Relaxed structures: TiTaC2

In TiTaC2, every Ti atom was replaced by V, Nb or Hf. Each began in the structure of TiTaC2, and the atoms and the lattice relaxed within its symmetry.

TiTaC2 (P4/mmm), relaxed in WC (Quantum ESPRESSO):
{"group": "P4/mmm", "cell": {"a": 3.103, "c": 4.372}, "sites": [["C", "1b", 0, 0, 0.5], ["C", "1c", 0.5, 0.5, 0], ["Ta", "1d", 0.5, 0.5, 0.5], ["Ti", "1a", 0, 0, 0]]}

VTaC2 (P4/mmm), relaxed in WC (Quantum ESPRESSO):
{"group": "P4/mmm", "cell": {"a": 3.058, "c": 4.306}, "sites": [["C", "1b", 0, 0, 0.5], ["C", "1c", 0.5, 0.5, 0], ["Ta", "1d", 0.5, 0.5, 0.5], ["V", "1a", 0, 0, 0]]}

NbTaC2 (P4/mmm), relaxed in WC (Quantum ESPRESSO):
{"group": "P4/mmm", "cell": {"a": 3.151, "c": 4.45}, "sites": [["C", "1b", 0, 0, 0.5], ["C", "1c", 0.5, 0.5, 0], ["Nb", "1a", 0, 0, 0], ["Ta", "1d", 0.5, 0.5, 0.5]]}

HfTaC2 (P4/mmm), relaxed in WC (Quantum ESPRESSO):
{"group": "P4/mmm", "cell": {"a": 3.206, "c": 4.512}, "sites": [["C", "1b", 0, 0, 0.5], ["C", "1c", 0.5, 0.5, 0], ["Hf", "1a", 0, 0, 0], ["Ta", "1d", 0.5, 0.5, 0.5]]}

HfTaC2 (P4/mmm), held on the lattice of TiTaC2, relaxed in PBE (VASP):
{"group": "P4/mmm", "cell": {"a": 3.125, "c": 4.402}, "sites": [["C", "1b", 0, 0, 0.5], ["C", "1c", 0.5, 0.5, 0], ["Hf", "1a", 0, 0, 0], ["Ta", "1d", 0.5, 0.5, 0.5]]}

HfTaC2 (P4/mmm), held on the lattice of TiTaC2, relaxed in WC (Quantum ESPRESSO):
{"group": "P4/mmm", "cell": {"a": 3.103, "c": 4.372}, "sites": [["C", "1b", 0, 0, 0.5], ["C", "1c", 0.5, 0.5, 0], ["Hf", "1a", 0, 0, 0], ["Ta", "1d", 0.5, 0.5, 0.5]]}

HfTaC2 (P4/mmm), held on the lattice of TiTaC2, relaxed in r2SCAN (VASP):
{"group": "P4/mmm", "cell": {"a": 3.119, "c": 4.395}, "sites": [["C", "1b", 0, 0, 0.5], ["C", "1c", 0.5, 0.5, 0], ["Hf", "1a", 0, 0, 0], ["Ta", "1d", 0.5, 0.5, 0.5]]}
